Relaxed structures: Ti2VTe4

Biaxial strain was applied to Ti2VTe4 in the (001) plane. Positive strain is tensile. Indices refer to the conventional cell of the ordered crystal (P-1). The atoms and the rest of the lattice relaxed, so that the only stress is the imposed one.

Ti2VTe4 (P-1), spin-polarized, relaxed in PBEsol:
{"group": "P-1", "cell": {"a": 3.7, "b": 6.802, "c": 7.323, "alpha": 116.36, "beta": 104.54, "gamma": 90.06}, "sites": [["Te", "2i", 0.1057, 0.4429, 0.2092], ["Te", "2i", 0.3678, 0.0379, 0.7333], ["Ti", "2i", 0.2502, 0.2967, 0.5039], ["V", "1a", 0, 0, 0]]}

Ti2VTe4 (P-1), +0.8% biaxial strain in the (001) plane, spin-polarized, relaxed in PBEsol:
{"group": "P-1", "cell": {"a": 3.729, "b": 6.857, "c": 7.302, "alpha": 116.76, "beta": 104.7, "gamma": 90.06}, "sites": [["Te", "2i", 0.1056, 0.4424, 0.2093], ["Te", "2i", 0.3677, 0.0375, 0.7332], ["Ti", "2i", 0.2501, 0.2963, 0.5036], ["V", "1a", 0, 0, 0]]}

Ti2VTe4 (P-1), +1.6% biaxial strain in the (001) plane, spin-polarized, relaxed in PBEsol:
{"group": "P-1", "cell": {"a": 3.759, "b": 6.911, "c": 7.282, "alpha": 117.17, "beta": 104.86, "gamma": 90.06}, "sites": [["Te", "2i", 0.1057, 0.4419, 0.2094], ["Te", "2i", 0.3678, 0.0372, 0.7332], ["Ti", "2i", 0.2499, 0.2957, 0.5031], ["V", "1a", 0, 0, 0]]}

Ti2VTe4 (P-1), +2.4% biaxial strain in the (001) plane, spin-polarized, relaxed in PBEsol:
{"group": "P-1", "cell": {"a": 3.789, "b": 6.966, "c": 7.263, "alpha": 117.58, "beta": 105.01, "gamma": 90.06}, "sites": [["Te", "2i", 0.1062, 0.4415, 0.2098], ["Te", "2i", 0.368, 0.0371, 0.7335], ["Ti", "2i", 0.2492, 0.2946, 0.5025], ["V", "1a", 0, 0, 0]]}

Ti2VTe4 (P-1), +2.4% biaxial strain in the (001) plane, other dimensions held, spin-polarized, relaxed in PBEsol:
{"group": "P-1", "cell": {"a": 3.789, "b": 6.966, "c": 7.369, "alpha": 116.86, "beta": 104.81, "gamma": 90.06}, "sites": [["Te", "2i", 0.1077, 0.4416, 0.2124], ["Te", "2i", 0.3673, 0.0335, 0.7316], ["Ti", "2i", 0.2496, 0.2964, 0.5042], ["V", "1a", 0, 0, 0]]}
